Relaxed structures: MgCdIn4O8

One point defect at a time was put into MgCdIn4O8: O vacancy (next to 1 Cd and 3 In); Mg-on-In antisite. The perfect cell has 28 atoms. Its lattice was held, and the atoms relaxed.

A neutral O vacancy (next to 1 Cd and 3 In) in MgCdIn4O8 (F-43m), 28-atom cell, relaxed in PBEsol (VASP):
27
Lattice="0 4.5445 -4.5445 0 4.5445 4.5445 9.089 0 0" pbc="T T T"
O 8.036 3.454 -3.454
In 1.143 3.396 -3.396
O 1.08 5.602 -3.443
In 7.934 5.659 -3.416
O 3.322 3.308 -3.308
Mg 6.829 2.271 -2.271
Mg 2.282 6.801 -2.256
O 1.296 3.25 -1.224
In 5.657 5.695 -1.15
O 7.828 5.79 -1.246
In 1.169 1.093 -1.093
O 8.054 1.075 -1.075
In 3.453 3.396 -1.137
O 5.638 3.468 -1.07
O 1.08 7.987 -1.057
In 7.934 7.96 -1.114
O 3.459 5.593 -1.049
Cd 4.304 0.242 -0.242
Cd 0.014 4.538 0.007
In 5.685 3.407 1.138
O 3.471 3.464 1.081
O 5.638 5.615 1.076
In 3.453 5.682 1.148
O 5.753 1.231 1.211
O 7.849 3.282 1.262
O 1.296 5.769 1.294
O 5.753 3.333 3.313

A neutral Mg-on-In antisite in MgCdIn4O8 (F-43m), 28-atom cell, relaxed in PBEsol (VASP):
28
Lattice="0 4.5445 -4.5445 0 4.5445 4.5445 9.089 0 0" pbc="T T T"
O 8.006 3.453 -3.453
O 1.065 5.616 -3.463
In 1.131 3.416 -3.416
In 7.931 5.655 -3.38
O 3.305 3.32 -3.32
O 5.775 5.801 -3.239
Mg 6.779 2.26 -2.26
Mg 2.297 6.808 -2.264
O 3.302 1.267 -1.267
O 1.264 3.296 -1.252
O 5.775 7.783 -1.256
In 3.452 3.456 -1.151
O 7.772 5.778 -1.233
In 1.128 1.128 -1.128
O 8.001 1.055 -1.055
O 5.631 3.495 -1.074
O 3.505 5.633 -1.089
Mg 5.672 5.669 -1.125
In 7.931 7.925 -1.111
O 1.065 8.007 -1.072
Cd 4.6 0.026 -0.026
Cd 9.071 4.559 -0.014
O 5.631 5.619 1.049
In 5.677 3.426 1.118
O 3.461 3.478 1.067
In 3.452 5.695 1.089
O 1.264 5.796 1.249
O 7.85 3.283 1.261
